Orthorhombic Na2CoAlF7 from first principles

The starting structure is that of Na2ZnAlF7 (Imma), with Zn replaced by Co.

Method
VASP relaxed the atoms and the lattice in PBE+U, with PBE PAW potentials (F, Na_pv, Al, Co), a 520 eV cutoff, Gaussian smearing of 0.05 eV, U = 3.32 eV on Co d and 4×4×4 k-points along the computed cell's own vectors. r2SCAN was run once at that geometry, with no U, from the same starting spins. The spins are collinear and spin–orbit coupling is left out, so no moment has an orbital part. An atom's moment is the part within a sphere round it, so the atoms' moments needn't add up to the cell's. In a test, such moments on V to Ni lay typically 0.2 to 0.4 μB from measured ordered moments. In a test, a search of spin orders like the one below ended with antiparallel spins for three in four known antiferromagnets, and with parallel ones for seven in eight ferromagnets.

Computing times, on virtual CPUs of a shared Intel Xeon server
Method | k-points | Work | Runs | Total CPU time
PBE+U (VASP) | 4×4×4 | 1 cell of 22 atoms, relaxed | 5 | 4.4 h
r2SCAN (VASP) | 4×4×4 | 1 cell of 22 atoms, fixed geometry | 1 | 1.9 h
A total includes any relaxation, mostly from another method's geometry, and further runs for band edges, spin states, other properties or references, whose cells and meshes can differ.

The PBE+U formation energy is against the pure elements, each relaxed by the same method but with no U on Co. It includes the fitted corrections of Wang et al. (2021) that the Materials Project uses: −0.462 eV for each F and −1.638 eV for each Co. In a test on known compounds, such values lay typically 0.05 eV per atom from measured enthalpies, and over 0.18 in one case of ten. It doesn't show whether the crystal is stable against other compounds.

Structure
The crystal is orthorhombic (Imma). Its 22-atom cell in fractional coordinates:
a, b, c = 7.295, 7.295, 7.295 Å; α, β, γ = 121.12°, 90.38°, 118.46°
F 0.9542 0.3799 0.2033
F 0.6367 0.7205 0.9162
F 0.3233 0.2491 0.7033
F 0.6957 0.2795 0.4162
F 0.6767 0.7509 0.2967
F 0.3043 0.7205 0.5838
F 0.9542 0.7509 0.5743
F 0.1272 0.8772 0.25
F 0.8728 0.1228 0.75
F 0.0458 0.6201 0.7967
F 0.6767 0.3799 0.9257
F 0.0458 0.2491 0.4257
F 0.3233 0.6201 0.0743
F 0.3633 0.2795 0.0838
Na 0 0 0
Na 0.5 0.5 0.5
Na 0.5 0 0
Na 0.5 0 0.5
Al 0.5 0.5 0
Al 0 0.5 0.5
Co 0 0 0.5
Co 0 0.5 0

Spin moments in μB, in the same order of atoms:
PBE+U: −0.02 0.00 0.02 0.00 0.02 0.00 0.02 0.00 0.00 −0.02 −0.02 0.02 −0.02 0.00 0.00 0.00 0.00 0.00 0.00 0.00 2.80 −2.80
r2SCAN: −0.03 0.00 0.03 0.00 0.03 0.00 0.03 0.00 0.00 −0.03 −0.03 0.03 −0.03 0.00 0.00 0.00 0.00 0.00 0.00 0.00 2.77 −2.77

Results
Net spin moment of the 22-atom cell: PBE+U gives 0.00 μB, r2SCAN gives 0.00 μB
Formation energy: PBE+U gives −3.183 eV/atom
Volume: PBE+U gives 12.51 Å³ per atom

In PBE+U the state given has antiparallel spins that cancel, and a gap at the computed k-points. Its spins started with sizes of 4 μB on Co. The crystal was first relaxed from a start with parallel spins, and one other pattern of signs was then tried at that geometry. That lay 13 meV per atom of Co below the first state, so it was relaxed in its turn and is the one given. The first had parallel spins, with a net moment of 6.00 μB for this cell. An order that wasn't tried may lie lower. The relaxation kept the symmetry of the atoms and their starting spins. Any distortions of under 0.02 Å were then averaged out.